Relaxed structures: PbSn2ZnSe4

In PbSn2ZnSe4, every Se atom was replaced by S or Te. Each began in the structure of PbSn2ZnSe4, and the atoms and the lattice relaxed within its symmetry.

PbSn2ZnSe4 (P2/m), unstable to distortion according to a learned potential, relaxed in PBEsol (VASP):
{"group": "P2/m", "cell": {"a": 7.097, "b": 4.128, "c": 7.199, "beta": 109.33}, "sites": [["Pb", "1a", 0, 0, 0], ["Se", "2m", 0.2309, 0, 0.7248], ["Se", "2n", 0.2431, 0.5, 0.2688], ["Sn", "1e", 0.5, 0.5, 0], ["Sn", "1g", 0.5, 0, 0.5], ["Zn", "1f", 0, 0.5, 0.5]]}

PbSn2ZnS4 (P2/m), unstable to distortion according to a learned potential, relaxed in PBEsol (VASP):
{"group": "P2/m", "cell": {"a": 6.81, "b": 3.977, "c": 6.948, "beta": 109.23}, "sites": [["Pb", "1a", 0, 0, 0], ["S", "2m", 0.2311, 0, 0.724], ["S", "2n", 0.2416, 0.5, 0.2717], ["Sn", "1e", 0.5, 0.5, 0], ["Sn", "1g", 0.5, 0, 0.5], ["Zn", "1f", 0, 0.5, 0.5]]}

PbSn2ZnTe4 (P2/m), unstable to distortion according to a learned potential, relaxed in PBEsol (VASP):
{"group": "P2/m", "cell": {"a": 7.527, "b": 4.376, "c": 7.603, "beta": 109.4}, "sites": [["Pb", "1a", 0, 0, 0], ["Sn", "1e", 0.5, 0.5, 0], ["Sn", "1g", 0.5, 0, 0.5], ["Te", "2m", 0.2337, 0, 0.728], ["Te", "2n", 0.2441, 0.5, 0.2672], ["Zn", "1f", 0, 0.5, 0.5]]}

PbSn2ZnS4 (P2/m), held on the lattice of PbSn2ZnSe4, relaxed in r2SCAN (VASP):
{"group": "P2/m", "cell": {"a": 7.175, "b": 4.178, "c": 7.268, "beta": 109.26}, "sites": [["Pb", "1a", 0, 0, 0], ["S", "2m", 0.2615, 0, 0.7539], ["S", "2n", 0.2085, 0.5, 0.2993], ["Sn", "1e", 0.5, 0.5, 0], ["Sn", "1g", 0.5, 0, 0.5], ["Zn", "1f", 0, 0.5, 0.5]]}

PbSn2ZnS4 (P2/m), held on the lattice of PbSn2ZnSe4, relaxed in PBEsol (VASP):
{"group": "P2/m", "cell": {"a": 7.097, "b": 4.129, "c": 7.198, "beta": 109.35}, "sites": [["Pb", "1a", 0, 0, 0], ["S", "2m", 0.2559, 0, 0.7483], ["S", "2n", 0.2142, 0.5, 0.2944], ["Sn", "1e", 0.5, 0.5, 0], ["Sn", "1g", 0.5, 0, 0.5], ["Zn", "1f", 0, 0.5, 0.5]]}
